Relaxed structures: MgHg3Te4

In MgHg3Te4, one Te atom in 16 was replaced by P or Sb. All runs used one cell of 32 atoms, in which the atoms and the lattice relaxed.

MgHg3Te4 (I-42m), relaxed in r2SCAN (our DFT code):
{"group": "I-42m", "cell": {"a": 6.549, "c": 13.074}, "sites": [["Hg", "2b", 0, 0, 0.5], ["Hg", "4d", 0, 0.5, 0.25], ["Mg", "2a", 0, 0, 0], ["Te", "8i", 0.247, 0.247, 0.8764]]}

MgHg3Te4 (I-42m), relaxed in SOGGA11 (VASP):
{"group": "I-42m", "cell": {"a": 6.735, "c": 13.462}, "sites": [["Hg", "2b", 0, 0, 0.5], ["Hg", "4d", 0, 0.5, 0.25], ["Mg", "2a", 0, 0, 0], ["Te", "8i", 0.246, 0.246, 0.8769]]}

MgHg3Te4 (I-42m), relaxed in HSE06 (our DFT code):
{"group": "I-42m", "cell": {"a": 6.537, "c": 13.079}, "sites": [["Hg", "2b", 0, 0, 0.5], ["Hg", "4d", 0, 0.5, 0.25], ["Mg", "2a", 0, 0, 0], ["Te", "8i", 0.2474, 0.2474, 0.8762]]}

P substituting for Te in MgHg3Te4 (I-42m), 1 in 16, relaxed in r2SCAN (our DFT code):
32
Lattice="6.465 -6.465 -0.0137 -6.4767 -6.4767 0 0.0077 -6.4844 -13.0958" pbc="T T T"
Te 1.605 -14.558 -11.479
Te -1.608 -11.345 -11.457
Te 4.859 -11.335 -11.524
Te 1.604 -8.08 -11.458
Hg 0.018 -16.229 -9.817
Hg -3.222 -12.964 -9.776
Hg 3.275 -12.972 -9.817
Hg 0.01 -9.732 -9.776
Te -1.615 -14.619 -8.137
Te -4.865 -11.368 -8.109
Te 1.665 -11.338 -8.137
Te -1.585 -8.089 -8.109
Hg 0.064 -13.017 -6.481
Mg 3.291 -9.768 -6.462
Mg -3.26 -9.694 -6.543
Hg -0.234 -6.243 -6.319
Te 1.594 -8.071 -4.98
P -1.707 -4.769 -4.997
Te -1.63 -11.324 -4.932
Te -4.806 -8.147 -4.806
Hg -2.993 -6.263 -3.511
Hg -0.214 -3.484 -3.511
Hg 0.032 -9.701 -3.271
Hg 3.224 -6.509 -3.271
Te 1.645 -11.394 -1.679
Te 4.917 -8.121 -1.679
Te -1.624 -8.029 -1.674
Te 1.552 -4.853 -1.674
Hg -3.28 -9.674 -0.073
Hg 3.211 -9.688 -0.064
Mg -0.006 -12.947 -0.04
Mg -0.011 -6.466 -0.008

P substituting for Te in MgHg3Te4 (I-42m), 1 in 16, relaxed in PBEsol (our DFT code):
32
Lattice="6.4131 -6.4131 -0.0122 -6.4222 -6.4222 0 0.0075 -6.4297 -12.9846" pbc="T T T"
Te 1.604 -14.448 -11.376
Te 4.813 -11.235 -11.414
Te 1.598 -8.02 -11.359
Te -1.598 -11.247 -11.35
Hg 0.017 -16.085 -9.732
Hg -3.201 -12.856 -9.694
Hg 3.24 -12.861 -9.732
Hg 0.012 -9.644 -9.694
Te -1.6 -14.49 -8.072
Te 1.646 -11.244 -8.072
Te -4.835 -11.28 -8.047
Te -1.565 -8.01 -8.047
Mg -3.237 -9.607 -6.486
Hg 0.058 -12.903 -6.439
Mg 3.279 -9.701 -6.39
Hg -0.218 -6.204 -6.278
Te -1.61 -11.235 -4.886
Te 1.577 -7.999 -4.937
P -1.672 -4.75 -4.937
Te -4.78 -8.065 -4.758
Hg -2.983 -6.221 -3.47
Hg -0.201 -3.439 -3.47
Hg 0.03 -9.619 -3.247
Hg 3.196 -6.453 -3.247
Te 1.641 -11.291 -1.674
Te 4.869 -8.064 -1.674
Te -1.619 -7.972 -1.668
Te 1.55 -4.804 -1.668
Hg -3.244 -9.6 -0.066
Hg 3.195 -9.617 -0.055
Mg -0.006 -12.839 -0.042
Mg -0.007 -6.415 -0.012

P substituting for Te in MgHg3Te4 (I-42m), 1 in 16, relaxed in SOGGA11 (VASP):
32
Lattice="6.6555 -6.6555 -0.0101 -6.6639 -6.6639 0 0.0057 -6.6696 -13.4643" pbc="T T T"
Te 1.646 -14.974 -11.812
Te -1.641 -11.687 -11.789
Te 5.014 -11.678 -11.834
Te 1.648 -8.312 -11.799
Hg 0.018 -16.68 -10.085
Hg -3.33 -13.334 -10.06
Hg 3.352 -13.345 -10.085
Hg 0.007 -9.998 -10.06
Te -1.68 -15.041 -8.361
Te 1.713 -11.648 -8.361
Te -4.996 -11.675 -8.343
Te -1.653 -8.332 -8.343
Hg 0.054 -13.382 -6.676
Mg -3.341 -9.987 -6.726
Mg 3.402 -10.066 -6.64
Hg -0.23 -6.434 -6.506
Te -1.682 -11.646 -5.07
Te 1.666 -8.33 -5.11
P -1.74 -4.924 -5.121
Te -4.948 -8.38 -4.994
Hg -3.1 -6.448 -3.6
Hg -0.216 -3.564 -3.6
Hg 0.032 -9.979 -3.359
Hg 3.315 -6.696 -3.359
Te 1.675 -11.719 -1.703
Te -1.663 -8.266 -1.705
Te 5.055 -8.339 -1.703
Te 1.602 -5.001 -1.705
Hg -3.353 -9.975 -0.064
Hg 3.317 -9.981 -0.056
Mg -6.658 -6.669 -0.017
Mg -0.006 -6.658 -0.013

P substituting for Te in MgHg3Te4 (I-42m), 1 in 16, relaxed in HSE06 (our DFT code):
32
Lattice="6.4907 -6.4907 -0.0116 -6.4826 -6.4826 0 0.0157 -6.4983 -12.9968" pbc="T T T"
Te 1.636 -14.601 -11.392
Te -1.592 -11.373 -11.363
Te 4.89 -11.372 -11.433
Te 1.624 -8.107 -11.38
Hg 0.036 -16.255 -9.738
Hg -3.227 -12.985 -9.699
Hg 3.29 -13.001 -9.738
Hg 0.02 -9.738 -9.699
Te -1.609 -14.649 -8.082
Te -4.868 -11.382 -8.055
Te 1.684 -11.356 -8.082
Te -1.583 -8.097 -8.055
Hg 0.061 -13.026 -6.456
Mg -3.251 -9.714 -6.493
Mg 3.336 -9.818 -6.39
Hg -0.198 -6.284 -6.252
Te -1.618 -11.347 -4.89
Te 1.622 -8.104 -4.939
P -1.681 -4.801 -4.945
Te -4.822 -8.143 -4.797
Hg -3.019 -6.288 -3.479
Hg -0.195 -3.464 -3.479
Hg 0.04 -9.719 -3.241
Hg 3.237 -6.523 -3.241
Te 1.666 -11.412 -1.669
Te -1.618 -8.05 -1.664
Te 4.929 -8.148 -1.669
Te 1.568 -4.865 -1.664
Hg -3.261 -9.704 -0.069
Hg 3.246 -9.729 -0.049
Mg -6.475 -6.49 -0.032
Mg 0.003 -6.485 -0.008

Sb substituting for Te in MgHg3Te4 (I-42m), 1 in 16, relaxed in r2SCAN (our DFT code):
32
Lattice="6.5169 -6.5169 -0.0056 -6.4984 -6.4984 0 0.0148 -6.5132 -13.2062" pbc="T T T"
Hg 3.258 -9.757 -13.179
Mg 0.007 -6.506 -13.167
Te -1.605 -11.392 -11.658
Te 1.636 -14.633 -11.554
Te 4.914 -11.412 -11.548
Te 1.623 -8.121 -11.546
Hg 0.071 -16.318 -9.869
Hg 3.321 -13.068 -9.869
Hg -3.177 -12.983 -9.936
Hg -0.013 -9.819 -9.936
Te -1.582 -14.631 -8.263
Te 1.635 -11.415 -8.263
Te -4.816 -11.416 -8.22
Te -1.58 -8.181 -8.22
Mg 3.157 -9.655 -6.729
Mg -3.253 -9.743 -6.602
Hg 0.07 -13.067 -6.525
Hg -0.104 -6.395 -6.488
Sb -1.744 -4.754 -5.071
Te -1.624 -11.372 -4.983
Te 1.626 -8.125 -4.961
Te -4.827 -8.17 -4.884
Hg -3.071 -6.409 -3.355
Hg -0.089 -3.427 -3.355
Hg 0.034 -9.794 -3.292
Hg 3.296 -6.532 -3.292
Te 1.63 -11.454 -1.64
Te -1.594 -8.137 -1.631
Te 4.956 -8.128 -1.64
Te 1.639 -4.904 -1.631
Hg 3.211 -9.709 -0.072
Mg 0.028 -6.527 -0.01

Sb substituting for Te in MgHg3Te4 (I-42m), 1 in 16, relaxed in PBEsol (our DFT code):
32
Lattice="6.4612 -6.4612 -0.0081 -6.4506 -6.4506 0 0.0133 -6.4639 -13.0885" pbc="T T T"
Hg 3.238 -9.689 -13.07
Mg 0.005 -6.455 -13.047
Te -1.598 -11.304 -11.543
Te 1.629 -14.53 -11.449
Te 4.863 -11.314 -11.434
Te 1.62 -8.071 -11.442
Hg 0.062 -16.183 -9.785
Hg 3.282 -12.964 -9.785
Hg -3.164 -12.892 -9.848
Hg -0.01 -9.738 -9.848
Te -1.566 -14.511 -8.195
Te -4.79 -11.34 -8.153
Te 1.609 -11.336 -8.195
Te -1.561 -8.111 -8.153
Mg 3.135 -9.586 -6.665
Hg 0.059 -12.96 -6.474
Mg -3.236 -9.665 -6.542
Hg -0.091 -6.36 -6.447
Sb -1.719 -4.732 -5.018
Te -1.611 -11.29 -4.932
Te 1.604 -8.055 -4.908
Te -4.803 -8.098 -4.83
Hg 0.021 -9.709 -3.265
Hg 3.259 -6.472 -3.265
Hg -3.079 -6.361 -3.323
Hg -0.09 -3.372 -3.323
Te 1.615 -11.351 -1.633
Te -1.6 -8.076 -1.629
Te 4.9 -8.066 -1.633
Te 1.626 -4.85 -1.629
Hg 3.194 -9.645 -0.064
Mg 0.027 -6.478 -0.018

Sb substituting for Te in MgHg3Te4 (I-42m), 1 in 16, relaxed in SOGGA11 (VASP):
32
Lattice="6.7081 -6.7081 0.0015 -6.6811 -6.6811 0 0.0118 -6.6929 -13.6003" pbc="T T T"
Mg 0.037 -13.4 -13.596
Hg 3.37 -10.051 -13.578
Mg 0.011 -6.693 -13.584
Te -1.63 -11.732 -11.961
Te 1.68 -15.042 -11.914
Te 5.073 -11.755 -11.905
Te 1.665 -8.346 -11.922
Hg 0.06 -16.757 -10.177
Hg -3.309 -13.361 -10.217
Hg 3.395 -13.422 -10.177
Hg -0.002 -10.053 -10.217
Te -1.656 -15.059 -8.498
Te -4.961 -11.702 -8.469
Te 1.697 -11.707 -8.498
Te -1.661 -8.401 -8.469
Mg 3.304 -9.985 -6.89
Hg 0.049 -13.411 -6.754
Mg -3.33 -10.032 -6.801
Hg -0.082 -6.599 -6.707
Sb -1.741 -4.94 -5.181
Te -1.674 -11.688 -5.123
Te -4.97 -8.392 -5.092
Te 1.707 -8.388 -5.126
Hg 0.038 -10.055 -3.386
Hg 3.374 -6.72 -3.386
Hg -3.202 -6.603 -3.436
Hg -0.078 -3.479 -3.436
Te 1.675 -11.764 -1.666
Te -1.628 -8.355 -1.664
Te 5.083 -8.356 -1.666
Te 1.674 -5.053 -1.664
Hg 3.346 -10.027 -0.022

Sb substituting for Te in MgHg3Te4 (I-42m), 1 in 16, relaxed in HSE06 (our DFT code):
32
Lattice="6.503 -6.503 -0.0045 -6.4808 -6.4808 0 0.0154 -6.4962 -13.2367" pbc="T T T"
Hg 3.266 -9.746 -13.207
Mg 0.01 -6.491 -13.206
Te -1.589 -11.372 -11.658
Te 1.639 -14.601 -11.586
Te 4.909 -11.39 -11.57
Te 1.626 -8.106 -11.584
Hg -3.187 -12.96 -9.955
Hg -0.001 -9.775 -9.955
Hg 0.066 -16.26 -9.901
Hg 3.299 -13.028 -9.901
Te -1.584 -14.597 -8.283
Te 1.636 -11.378 -8.283
Te -4.807 -11.373 -8.25
Te -1.589 -8.154 -8.25
Mg 3.187 -9.668 -6.72
Hg 0.045 -13.006 -6.57
Mg -3.241 -9.72 -6.614
Hg -0.072 -6.409 -6.543
Sb -1.697 -4.784 -5.065
Te -1.62 -11.341 -4.982
Te 1.637 -8.118 -4.976
Te -4.834 -8.128 -4.916
Hg 0.034 -9.755 -3.303
Hg 3.275 -6.515 -3.303
Hg -3.1 -6.4 -3.336
Hg -0.081 -3.381 -3.336
Te 1.628 -11.407 -1.642
Te -1.592 -8.117 -1.637
Te 4.926 -8.108 -1.642
Te 1.637 -4.889 -1.637
Hg 3.23 -9.711 -0.039
Mg 0.029 -6.509 -0.01
